Tetragonal PbSn2Zn2Te5 from first principles

The starting structure is that of PbSn4Te5 (I4/mmm), with 1/2 of the Sn replaced by Zn in one ordered arrangement.

The geometry is from r2SCAN (VASP, 450 eV cutoff) under symmetry constraints. Values from PBEsol (VASP) and the machine-learned potential PET-OMat-S follow a separate relaxation.

Computing times, on virtual CPUs of a shared AMD EPYC server
Method | k-points | One run
r2SCAN (VASP) | 7×7×7 | 3.9 min on 12 CPUs
PBEsol (VASP) | 7×7×7 | 3.9 min on 2 CPUs
r2SCAN-L (VASP) | 7×7×7 | 5.8 min on 8 CPUs
HSE06 (VASP) | 4×4×4 | 42 min on 16 CPUs
PET-OMat-S | n/a | under 1 s on 1 CPU
One run is the wall time to compute the 10-atom cell from scratch, at fixed geometry with those k-points, plus any analysis of its bands, orbitals and charges, which differs between methods.

A machine-learned potential finds that this structure, once disturbed, distorts and gains at least 67 meV per atom. The density of states is a broadened average over interpolated bands, and can be 20% or more from the value at the Fermi level itself.

The crystal is tetragonal (I4mm). Its primitive cell in fractional coordinates:
a, b, c = 4.438, 4.438, 15.386 Å; α, β, γ = 98.29°, 81.71°, 90°
Zn 0.3964 0.6036 0.2071
Zn 0.8028 0.1972 0.3944
Sn 0.2069 0.7931 0.5862
Sn 0.6013 0.3987 0.7974
Te 0.1022 0.8978 0.7956
Te 0.4895 0.5105 0.021
Te 0.8917 0.1083 0.2166
Te 0.3058 0.6942 0.3883
Te 0.7084 0.2916 0.5831
Pb 0.9949 0.0051 0.0101

Method | Formation energy (eV/atom) | Volume per atom (Å³) | Density of states at E_F (states/eV per atom)
r2SCAN | −0.242 | 29.67 | 0.14
PBEsol | −0.194 | 28.46 | 0.24
PET-OMat-S | −0.226 | 30.28 | n/a

It has no band gap in r2SCAN.

At 0 K, PET-OMat-S finds it unstable, with imaginary vibration at the zone centre (down to 98i cm⁻¹).